Relaxed structures from a DFT study of Zn on Y's site in YOF (R-3m)

They can include metastable forms and reference structures, such as a clean host or a free molecule. Learned potentials proposed many of the starting structures, and made any amorphous part.

A periodic cell (22 F, 22 O, 21 Y and 1 Zn atoms, net moment 1 μB), relaxed in DD-RSH-CAM:
66
Lattice="7.5924 -6.5752 0 -7.5924 -2.1917 6.2998 -1.8981 -7.6711 -6.2998" pbc="T T T"
F -0.015 -8.784 -5.601
Y 3.69 -13.103 -4.608
Y -1.894 -9.973 -4.595
Y 1.895 -9.838 -4.552
O -1.903 -7.646 -4.341
O 1.91 -14.21 -3.968
O -0.005 -10.961 -3.966
O 3.759 -10.998 -3.995
O 1.904 -7.634 -4.003
O -1.894 -9.644 -2.361
O -3.586 -6.698 -2.362
O -0.188 -6.706 -2.359
O 0.014 -13.144 -2.262
O -5.703 -9.865 -2.339
O 1.919 -9.854 -2.325
O 5.682 -9.865 -2.337
Zn -1.887 -7.684 -1.948
Y 3.845 -11.003 -1.744
Y -3.793 -10.902 -1.744
Y 0.011 -10.897 -1.728
Y -5.625 -7.686 -1.734
Y 1.857 -7.695 -1.735
Y 5.683 -7.678 -1.741
Y -0.054 -4.437 -1.734
F 2.004 -12.075 -0.79
F -1.907 -11.935 -0.775
F 1.807 -5.528 -0.788
F -5.691 -12.015 -0.68
F -7.543 -8.78 -0.675
F 3.794 -8.808 -0.694
F -0.04 -2.232 -0.683
F -3.972 -8.876 -0.579
F 0.176 -8.869 -0.569
F -1.901 -5.276 -0.58
F -1.874 -14.167 0.645
F 0.018 -11.079 0.695
F 5.665 -7.68 0.691
F -5.722 -7.59 0.714
F 1.963 -7.613 0.73
F 0.07 -4.393 0.736
F 3.73 -4.389 0.672
F -3.773 -11.024 0.756
F -1.9 -7.663 0.786
F -3.855 -4.37 0.764
Y -1.895 -12.059 1.742
Y -3.75 -8.76 1.739
Y 3.787 -8.772 1.736
Y -7.489 -8.705 1.697
Y -0.017 -8.741 1.741
Y -1.918 -5.511 1.746
Y -5.699 -5.457 1.781
Y 1.889 -5.49 1.8
O -1.873 -9.878 2.301
O 1.867 -9.839 2.31
O -7.58 -6.603 2.348
O -3.816 -6.578 2.324
O 0.007 -6.566 2.327
O -1.873 -3.302 2.306
O -3.791 -8.779 4.018
O -0.016 -8.75 4.041
O -5.71 -5.466 4.022
O -1.91 -5.474 4.021
Y -3.813 -6.572 4.552
Y 0 -6.551 4.567
Y -5.707 -3.281 4.558
F -1.918 -7.653 5.644

A periodic cell (22 F, 22 O, 21 Y and 1 Zn atoms, charge -1), relaxed in DD-RSH-CAM:
66
Lattice="7.5924 -6.5752 0 -7.5924 -2.1917 6.2998 -1.8981 -7.6711 -6.2998" pbc="T T T"
F 0.066 -8.823 -5.647
Y 3.806 -13.166 -4.584
Y -1.89 -9.856 -4.589
Y 1.91 -9.862 -4.55
O -1.896 -7.662 -4.277
O 1.931 -14.213 -3.97
O 3.795 -11.017 -3.987
O -0.007 -10.941 -3.972
O 1.887 -7.653 -3.998
O 0.022 -13.137 -2.271
O -5.717 -9.867 -2.338
O 1.923 -9.872 -2.334
O 5.684 -9.853 -2.32
O -1.892 -9.708 -2.321
O -3.661 -6.659 -2.295
O -0.12 -6.668 -2.302
Zn -1.894 -7.673 -2.195
Y 3.836 -11.013 -1.733
Y -3.779 -10.896 -1.748
Y -0.005 -10.887 -1.732
Y -5.62 -7.678 -1.726
Y 1.849 -7.697 -1.737
Y 5.678 -7.673 -1.741
Y -0.053 -4.451 -1.719
F -1.909 -11.956 -0.77
F 1.959 -12.051 -0.73
F -5.656 -12.045 -0.719
F -7.575 -8.782 -0.686
F 3.759 -8.81 -0.707
F 1.852 -5.51 -0.744
F -0.03 -2.191 -0.687
F -3.991 -8.897 -0.57
F 0.207 -8.889 -0.557
F -1.902 -5.261 -0.573
F -1.875 -14.133 0.626
F -0.011 -11.073 0.716
F 5.608 -7.706 0.654
F -5.737 -7.608 0.715
F 1.964 -7.609 0.742
F 0.071 -4.37 0.722
F 3.752 -4.377 0.677
F -3.781 -11.036 0.759
F -1.904 -7.656 0.833
F -3.848 -4.368 0.765
Y -7.592 -8.77 1.716
Y -3.778 -8.753 1.733
Y 3.783 -8.766 1.74
Y -0.028 -8.74 1.73
Y -1.901 -5.493 1.735
Y -1.898 -12.064 1.757
Y -5.719 -5.479 1.774
Y 1.911 -5.465 1.785
O -1.894 -9.872 2.305
O 1.858 -9.855 2.304
O -3.821 -6.566 2.325
O 0.025 -6.556 2.316
O -1.873 -3.276 2.305
O -7.602 -6.618 2.35
O -3.8 -8.771 4.016
O -0.018 -8.748 4.02
O -5.716 -5.475 4.022
O -1.893 -5.478 4.002
Y -3.802 -6.565 4.557
Y 0.009 -6.551 4.56
Y -5.71 -3.282 4.554
F -1.905 -7.656 5.632

A periodic cell (22 F, 22 O, 21 Y and 1 Zn atoms, charge -2, net moment 1 μB), relaxed in DD-RSH-CAM:
66
Lattice="7.5924 -6.5752 0 -7.5924 -2.1917 6.2998 -1.8981 -7.6711 -6.2998" pbc="T T T"
F 0.047 -8.8 -5.647
Y -1.877 -9.888 -4.557
Y 1.946 -9.878 -4.574
Y 3.811 -13.166 -4.549
O -1.878 -7.688 -4.137
O 0.066 -10.957 -4.021
O 3.838 -10.975 -4.025
O 1.933 -7.702 -4.042
O -1.884 -10.024 -2.376
O -3.899 -6.523 -2.354
O 0.153 -6.514 -2.361
O 0.028 -13.15 -2.29
O 1.946 -9.877 -2.345
O 5.696 -9.848 -2.324
Zn -1.888 -7.691 -2.028
Y 3.82 -10.993 -1.752
Y -3.776 -10.944 -1.767
Y 0.019 -10.937 -1.754
Y 1.895 -7.687 -1.759
Y 5.692 -7.68 -1.755
Y -5.654 -7.679 -1.748
Y -0.015 -4.417 -1.74
F -5.678 -12.072 -0.715
F -1.885 -12.082 -0.697
F 1.891 -12.039 -0.665
F -7.58 -8.785 -0.707
F 3.797 -8.781 -0.696
F 1.94 -5.456 -0.667
F -0.01 -2.183 -0.697
F -4.039 -8.915 -0.584
F 0.26 -8.914 -0.586
F -1.887 -5.203 -0.569
F -1.872 -14.236 0.661
F -3.756 -11.033 0.693
F -0.03 -11.014 0.719
F 5.663 -7.685 0.66
F -5.739 -7.623 0.724
F 1.945 -7.624 0.712
F -3.869 -4.378 0.727
F 0.081 -4.368 0.727
F 3.836 -4.392 0.682
F -1.899 -7.656 0.98
Y -1.89 -12.063 1.735
Y -3.779 -8.757 1.721
Y 3.781 -8.779 1.724
Y -0.022 -8.748 1.717
Y -1.898 -5.491 1.727
Y -7.567 -8.77 1.753
Y -5.726 -5.474 1.753
Y 1.935 -5.475 1.757
O -1.9 -9.885 2.3
O 1.863 -9.858 2.292
O -7.613 -6.569 2.304
O -3.837 -6.554 2.316
O 3.809 -6.601 2.286
O 0.048 -6.549 2.309
O -1.92 -3.29 2.258
O -3.784 -8.764 4.001
O -0.009 -8.758 4.002
O -5.707 -5.468 4.013
O -1.89 -5.491 3.993
O -3.818 -2.219 3.955
Y -3.8 -6.573 4.546
Y 0.019 -6.562 4.549
Y -5.703 -3.282 4.544
F -1.889 -7.667 5.593

A periodic cell (22 F, 22 O, 21 Y and 1 Zn atoms, charge -3), relaxed in DD-RSH-CAM:
66
Lattice="7.5924 -6.5752 0 -7.5924 -2.1917 6.2998 -1.8981 -7.6711 -6.2998" pbc="T T T"
F 0.097 -8.829 -5.682
Y -1.867 -9.888 -4.551
Y 1.972 -9.89 -4.593
Y 3.828 -13.179 -4.531
O -1.868 -7.709 -4.279
O 1.956 -7.733 -4.064
O 0.116 -10.968 -4.046
O 3.873 -10.959 -4.042
O 3.494 -12.991 -2.396
O -1.879 -10.259 -2.435
O 1.965 -9.884 -2.368
O 0.363 -6.389 -2.405
O 0.026 -13.163 -2.291
O 5.698 -9.821 -2.329
Y -3.786 -10.963 -1.778
Y 0.041 -10.961 -1.769
Y 3.815 -10.972 -1.765
Y -5.684 -7.69 -1.758
Y 1.919 -7.697 -1.77
Y 5.697 -7.674 -1.753
Zn -1.877 -7.687 -1.722
Y -0.006 -4.385 -1.744
F -5.658 -12.099 -0.731
F -1.88 -12.135 -0.666
F -7.588 -8.79 -0.713
F 3.781 -8.783 -0.703
F -0.01 -2.171 -0.698
F 1.828 -12.022 -0.611
F -4.131 -8.951 -0.559
F 0.351 -8.967 -0.569
F 1.998 -5.408 -0.609
F -1.888 -5.096 -0.529
F 5.62 -7.699 0.63
F -1.863 -14.233 0.658
F -3.738 -11.037 0.666
F -0.063 -10.989 0.734
F -5.763 -7.618 0.74
F 1.932 -7.611 0.702
F -3.906 -4.382 0.722
F 0.096 -4.361 0.738
F 3.896 -4.399 0.687
F -1.911 -7.641 1.079
Y -1.89 -12.05 1.723
Y -3.796 -8.758 1.724
Y 3.766 -8.785 1.71
Y -0.025 -8.747 1.715
Y -5.745 -5.469 1.748
Y -1.903 -5.476 1.732
Y 1.945 -5.476 1.75
Y -7.575 -8.775 1.768
O -1.958 -3.291 2.235
O -1.914 -9.873 2.301
O 1.843 -9.857 2.288
O 3.791 -6.636 2.268
O -7.632 -6.537 2.293
O -3.86 -6.544 2.322
O 0.054 -6.54 2.312
O -3.837 -2.238 3.941
O -3.782 -8.763 4.003
O -0.009 -8.758 3.994
O -5.711 -5.452 4.019
O -1.895 -5.497 3.986
Y -3.809 -6.575 4.546
Y -5.707 -3.275 4.547
Y 0.015 -6.558 4.554
F -1.879 -7.667 5.569

A periodic cell (22 F, 22 O and 22 Y atoms), relaxed in DD-RSH-CAM:
66
Lattice="7.5924 -6.5752 0 -7.5924 -2.1917 6.2998 -1.8981 -7.6711 -6.2998" pbc="T T T"
F -0.02 -8.759 -5.616
Y 3.798 -13.141 -4.562
Y -1.896 -9.852 -4.559
Y 1.896 -9.851 -4.566
O 0.002 -10.95 -4.007
O 3.791 -10.955 -4.011
O -1.897 -7.659 -4.008
O 1.896 -7.657 -4.017
O 0.002 -13.143 -2.31
O -5.697 -9.852 -2.305
O -1.897 -9.849 -2.305
O 1.899 -9.847 -2.306
O 5.687 -9.85 -2.307
O -3.795 -6.564 -2.303
O -0.003 -6.569 -2.301
Y -3.795 -10.943 -1.754
Y 3.794 -10.948 -1.752
Y -5.69 -7.66 -1.753
Y 1.899 -7.659 -1.751
Y 5.694 -7.658 -1.754
Y -0.003 -4.372 -1.754
Y 0.001 -10.951 -1.75
Y -1.897 -7.664 -1.746
F -5.7 -12.037 -0.694
F -1.892 -12.034 -0.699
F 1.895 -12.037 -0.702
F -7.585 -8.757 -0.703
F -3.802 -8.758 -0.692
F -0.004 -8.764 -0.699
F 3.795 -8.748 -0.69
F -1.898 -5.462 -0.693
F 1.896 -5.465 -0.701
F -0.007 -2.189 -0.712
F -1.891 -14.234 0.676
F -3.794 -10.956 0.683
F 0.003 -10.947 0.691
F -1.899 -7.66 0.677
F 1.888 -7.66 0.676
F 5.699 -7.666 0.681
F -5.69 -7.643 0.685
F -3.803 -4.377 0.686
F 0.007 -4.37 0.687
F 3.79 -4.369 0.681
Y -1.904 -12.045 1.738
Y -7.597 -8.759 1.74
Y -3.795 -8.758 1.733
Y 0.003 -8.757 1.736
Y 3.794 -8.752 1.736
Y -5.694 -5.464 1.736
Y -1.903 -5.467 1.741
Y 1.896 -5.472 1.734
O -1.896 -9.85 2.287
O 1.897 -9.845 2.297
O -7.595 -6.565 2.292
O -3.793 -6.569 2.293
O -0.006 -6.564 2.289
O 3.8 -6.561 2.286
O -1.901 -3.277 2.287
O -3.799 -8.758 3.991
O 0.001 -8.75 3.995
O -5.698 -5.469 3.992
O -1.904 -5.464 4.002
Y -0.002 -6.557 4.548
Y -3.802 -6.563 4.552
Y -5.696 -3.278 4.552
F -1.899 -7.66 5.6

A periodic cell (22 F, 22 O, 21 Y and 1 Zn atoms, charge +3, net moment 2 μB), relaxed in HSE06:
66
Lattice="7.5924 -6.5752 0 -7.5924 -2.1917 6.2998 -1.8981 -7.6711 -6.2998" pbc="T T T"
F -0.41 -8.555 -5.139
Y 3.535 -12.991 -4.946
Y 1.89 -9.808 -4.54
O 0.059 -11.026 -3.993
O 1.998 -14.135 -3.919
O 3.746 -11.08 -3.932
O -2.678 -7.182 -3.035
O 5.695 -9.787 -2.376
O -0.068 -13.228 -2.295
O -1.813 -9.779 -2.311
O 1.951 -9.754 -2.316
O -0.121 -6.753 -2.342
O -3.401 -6.786 -2.163
Y 0.095 -11.036 -1.762
Y 1.963 -7.607 -1.789
Y -3.822 -10.925 -1.732
Y 3.833 -10.696 -1.674
Y -5.88 -7.815 -1.683
Y -0.064 -4.419 -1.745
Zn -1.221 -8.116 -1.504
F 2.167 -12.189 -1.132
F 1.829 -5.511 -0.799
F -1.933 -12.11 -0.714
F -3.991 -8.806 -0.696
F -1.978 -5.269 -0.687
F 0.011 -2.237 -0.682
F -5.893 -11.865 -0.555
F -7.586 -8.876 -0.647
F 3.964 -8.63 -0.624
F 0.317 -8.965 -0.537
F -1.81 -7.713 0.429
F 3.691 -4.333 0.529
F 0.099 -11.224 0.565
F -5.793 -7.527 0.629
F -3.773 -11.055 0.707
F 2.009 -7.588 0.736
F 0.033 -4.429 0.699
F -3.931 -4.309 0.659
F -1.927 -14.488 0.811
F -1.549 -0.879 0.943
Y -3.718 -8.773 1.627
Y -1.875 -12.075 1.703
Y -7.441 -8.667 1.703
Y 0.033 -8.728 1.73
Y -5.703 -5.457 1.747
Y -1.948 -5.487 1.669
Y 1.866 -5.514 1.749
Y 0.005 -2.416 1.717
Y 3.789 -8.763 1.763
O -1.824 -9.866 2.192
O -5.634 -9.79 2.223
O -3.789 -6.599 2.185
O 1.867 -9.846 2.284
O -7.613 -6.6 2.35
O -0.07 -6.562 2.275
O -1.915 -3.307 2.276
O -3.753 -8.769 3.913
O -3.845 -2.228 3.944
O 0 -8.732 3.988
O -5.715 -5.49 3.951
O -1.996 -5.434 4.002
Y -1.847 -9.828 4.449
Y -3.855 -6.581 4.43
Y -0.088 -6.551 4.504
Y -5.749 -3.319 4.508
F -1.964 -7.66 5.494

A periodic cell (22 F, 22 O, 21 Y and 1 Zn atoms, charge +3), relaxed in DD-RSH-CAM:
66
Lattice="7.5924 -6.5752 0 -7.5924 -2.1917 6.2998 -1.8981 -7.6711 -6.2998" pbc="T T T"
F -0.285 -8.618 -5.326
Y 3.604 -13.027 -4.797
Y -1.888 -10.034 -4.527
Y 1.869 -9.777 -4.51
O 0.071 -10.98 -3.955
O 3.721 -10.974 -4.046
O 1.96 -14.19 -3.913
O 1.838 -7.567 -3.924
O -1.825 -7.052 -3.376
O -3.01 -6.77 -2.674
O -0.742 -6.871 -2.491
O 5.678 -9.772 -2.406
O -0.05 -13.193 -2.252
O -1.879 -9.88 -2.281
O 1.985 -9.838 -2.246
Y 3.908 -10.878 -1.75
Y -3.825 -10.984 -1.726
Y 0.058 -10.981 -1.739
Y -5.8 -7.807 -1.719
Y 2.066 -7.753 -1.665
Y -0.083 -4.26 -1.721
Zn -1.865 -8.2 -1.311
F 2.291 -12.297 -1.164
F 1.519 -5.689 -1.072
F -1.956 -12.069 -0.668
F -7.539 -8.829 -0.675
F -3.868 -8.724 -0.709
F -0.039 -2.211 -0.709
F -5.831 -11.998 -0.552
F 0.1 -8.779 -0.631
F 3.955 -8.706 -0.63
F -1.885 -5.149 -0.586
F 3.625 -4.54 0.545
F 0.143 -11.146 0.571
F -1.911 -7.661 0.597
F -1.91 -14.356 0.67
F -3.841 -10.912 0.725
F -5.754 -7.586 0.654
F 2.009 -7.593 0.715
F -3.94 -4.353 0.672
F 0.136 -4.352 0.734
F -1.541 -0.892 0.963
Y -7.487 -8.639 1.587
Y -1.904 -12.041 1.68
Y -3.779 -8.757 1.732
Y 0.032 -8.717 1.728
Y -1.939 -5.492 1.701
Y 3.796 -8.795 1.773
Y -5.689 -5.456 1.788
Y 1.877 -5.5 1.821
O -1.838 -9.839 2.205
O 1.873 -9.837 2.307
O -3.811 -6.588 2.271
O -0.045 -6.557 2.288
O -1.908 -3.324 2.277
O -7.605 -6.615 2.357
O -3.75 -8.786 3.985
O 0.008 -8.729 3.997
O -5.714 -5.454 4
O -1.979 -5.467 4.017
O -3.816 -2.259 3.989
Y -1.844 -9.814 4.471
Y -3.84 -6.574 4.499
Y -0.074 -6.55 4.539
Y -5.727 -3.296 4.539
F -1.946 -7.667 5.57
